Relaxed structures: Mo4S7Se

Hydrostatic pressure was applied to Mo4S7Se. The atoms and the lattice relaxed at each pressure.

Mo4S7Se (P3m1), at 1 GPa, relaxed in PBE+D3(BJ) (VASP):
{"group": "P3m1", "cell": {"a": 3.154, "c": 24.003}, "sites": [["Mo", "1a", 0, 0, 0.1266], ["Mo", "1a", 0, 0, 0.6222], ["Mo", "1c", "2/3", "1/3", 0.3743], ["Mo", "1c", "2/3", "1/3", 0.8795], ["S", "1a", 0, 0, 0.3093], ["S", "1a", 0, 0, 0.4393], ["S", "1a", 0, 0, 0.944], ["S", "1c", "2/3", "1/3", 0.0615], ["S", "1c", "2/3", "1/3", 0.1916], ["S", "1c", "2/3", "1/3", 0.5571], ["S", "1c", "2/3", "1/3", 0.6872], ["Se", "1a", 0, 0, 0.8074]]}

Mo4S7Se (P3m1), at 2 GPa, relaxed in PBE+D3(BJ) (VASP):
{"group": "P3m1", "cell": {"a": 3.145, "c": 23.766}, "sites": [["Mo", "1a", 0, 0, 0.1266], ["Mo", "1a", 0, 0, 0.6221], ["Mo", "1c", "2/3", "1/3", 0.3743], ["Mo", "1c", "2/3", "1/3", 0.8795], ["S", "1a", 0, 0, 0.3086], ["S", "1a", 0, 0, 0.44], ["S", "1a", 0, 0, 0.9447], ["S", "1c", "2/3", "1/3", 0.0609], ["S", "1c", "2/3", "1/3", 0.1923], ["S", "1c", "2/3", "1/3", 0.5564], ["S", "1c", "2/3", "1/3", 0.6878], ["Se", "1a", 0, 0, 0.8067]]}

Mo4S7Se (P3m1), at 3 GPa, relaxed in PBE+D3(BJ) (VASP):
{"group": "P3m1", "cell": {"a": 3.137, "c": 23.571}, "sites": [["Mo", "1a", 0, 0, 0.1266], ["Mo", "1a", 0, 0, 0.6221], ["Mo", "1c", "2/3", "1/3", 0.3744], ["Mo", "1c", "2/3", "1/3", 0.8795], ["S", "1a", 0, 0, 0.308], ["S", "1a", 0, 0, 0.4406], ["S", "1a", 0, 0, 0.9453], ["S", "1c", "2/3", "1/3", 0.0603], ["S", "1c", "2/3", "1/3", 0.1929], ["S", "1c", "2/3", "1/3", 0.5558], ["S", "1c", "2/3", "1/3", 0.6884], ["Se", "1a", 0, 0, 0.8061]]}

Mo4S7Se (P3m1), at 4 GPa, relaxed in PBE+D3(BJ) (VASP):
{"group": "P3m1", "cell": {"a": 3.129, "c": 23.404}, "sites": [["Mo", "1a", 0, 0, 0.1267], ["Mo", "1a", 0, 0, 0.6221], ["Mo", "1c", "2/3", "1/3", 0.3744], ["Mo", "1c", "2/3", "1/3", 0.8796], ["S", "1a", 0, 0, 0.3076], ["S", "1a", 0, 0, 0.4411], ["S", "1a", 0, 0, 0.9458], ["S", "1c", "2/3", "1/3", 0.0598], ["S", "1c", "2/3", "1/3", 0.1934], ["S", "1c", "2/3", "1/3", 0.5553], ["S", "1c", "2/3", "1/3", 0.6888], ["Se", "1a", 0, 0, 0.8055]]}
